LaTaGe (P4/nmm)

LaTaGe was modelled from LaZrGe (P4/nmm) by replacing Zr by Ta.

The geometry is from r2SCAN (our DFT code, 500 eV cutoff) under symmetry constraints. Values from the hybrid HSE06 (our DFT code) follow a separate relaxation.

Computing times, on virtual CPUs of a shared Intel Xeon server
Method | k-points | One run
r2SCAN (our DFT code) | 9×9×5 | 65 s on 1 CPU
r2SCAN+SOC (our DFT code) | 9×9×5 | 2.3 min on 2 CPUs
OFR2 (VASP) | 9×9×5 | not given
HSE06 (our DFT code) | 7×7×4 | 63 s on 4 CPUs
One run is the wall time to compute the 6-atom cell from scratch, at fixed geometry with those k-points, plus any analysis of its bands, orbitals and charges, which differs between methods.

The plasma energy is the unscreened one, from the bands' slopes on the Fermi surface, which was sampled on a fine grid of its own, and not on the k-mesh. It is not the plasmon's energy, which is shifted by transitions between bands. Among metals that have been measured, Drude fits to optical data mostly come within 10% of such values for simple and noble metals. They are up to about 40% lower for transition metals and their compounds, and lower still for strongly correlated ones. The mean over directions is a root mean square, and can be far from the value in any one direction: here the values in the basal plane and along c differ by a factor of up to 1.5. Spin-orbit coupling can matter with Ta: in tests on metals with 5d elements, it lowered the plasma energy by 5% typically and 17% at most. The resistivity is only the part that phonons cause in a perfect, ordered crystal, by the Boltzmann equation with harmonic phonons and no thermal expansion. In tests, half of 74 compounds measured 1.1 to 2 times r2SCAN's value, or 1.2 to 2.1 times PBEsol's, in part from their defects. A quarter measured more, carbides often several times as much, and a few about a third less than was computed. Spin-orbit coupling is left out, and can matter with Ta: in tests with Ta, W, Re, Ir and Pt, leaving it out put the resistivity 4 to 36% low. The mean over directions is the inverse of the mean conductivity, and is near a polycrystal's value. HSE06 tends to make a metal's bands too wide and its moments too large, so a GGA is often nearer to measurement.

The crystal is tetragonal (P4/nmm). Its primitive cell in extended XYZ format, in Å:
6
Lattice="4.0789 0 0 0 4.0789 0 0 0 8.4671" pbc="T T T"
Ge 2.039 0 6.619
Ge 0 2.039 1.848
Ta 0 0 0
Ta 2.039 2.039 0
La 2.039 0 2.954
La 0 2.039 5.513

At 0 K, r2SCAN finds no imaginary vibration in a supercell of 108 atoms.

Property | Method and value
Formation energy (eV/atom) | r2SCAN gives −0.578, HSE06 gives −0.619
Volume per atom (Å³) | r2SCAN gives 23.48, HSE06 gives 23.45
Resistivity from phonons at 300 K (mean over directions), in μΩ cm | r2SCAN gives 47.5
Drude plasma energy (mean over directions), in eV | r2SCAN gives 2.91

It has no band gap in r2SCAN, and the states at the Fermi level are mainly La d and Ta d. It has none in HSE06 either.